Relaxed structures: Fe5Co2Ni3

Shear strain was applied to Fe5Co2Ni3 between [001] and [110]. The strain is the decrease of the right angle between them, in hundredths of a radian. Only the atoms relaxed in the strained cells.

Fe5Co2Ni3 (P4/mmm), +1.12% shear strain between [001] and [110], spin-polarized, relaxed in PBEsol (VASP):
{"group": "C2/m", "cell": {"a": 3.504, "b": 3.504, "c": 17.538, "beta": 90.64}, "sites": [["Co", "4i", 0.0002, 0.5, 0.0988], ["Fe", "2a", 0, 0, 0], ["Fe", "4i", 0.0005, 0, 0.6001], ["Fe", "4i", 0.0014, 0, 0.8007], ["Ni", "2d", 0, 0.5, 0.5], ["Ni", "4i", 0.0009, 0.5, 0.7005]]}

Fe5Co2Ni3 (P4/mmm), +2.25% shear strain between [001] and [110], spin-polarized, relaxed in PBEsol (VASP):
{"group": "C2/m", "cell": {"a": 3.504, "b": 3.504, "c": 17.539, "beta": 91.29}, "sites": [["Co", "4i", 0.0005, 0.5, 0.0985], ["Fe", "2a", 0, 0, 0], ["Fe", "4i", 0.0011, 0, 0.6003], ["Fe", "4i", 0.0029, 0, 0.801], ["Ni", "2d", 0, 0.5, 0.5], ["Ni", "4i", 0.0019, 0.5, 0.7008]]}

Fe5Co2Ni3 (P4/mmm), +3.38% shear strain between [001] and [110], spin-polarized, relaxed in PBEsol (VASP):
{"group": "C2/m", "cell": {"a": 3.505, "b": 3.504, "c": 17.54, "beta": 91.94}, "sites": [["Co", "4i", 0.0003, 0.5, 0.0987], ["Fe", "2a", 0, 0, 0], ["Fe", "4i", 0.0018, 0, 0.6001], ["Fe", "4i", 0.0046, 0, 0.8007], ["Ni", "2d", 0, 0.5, 0.5], ["Ni", "4i", 0.0031, 0.5, 0.7005]]}
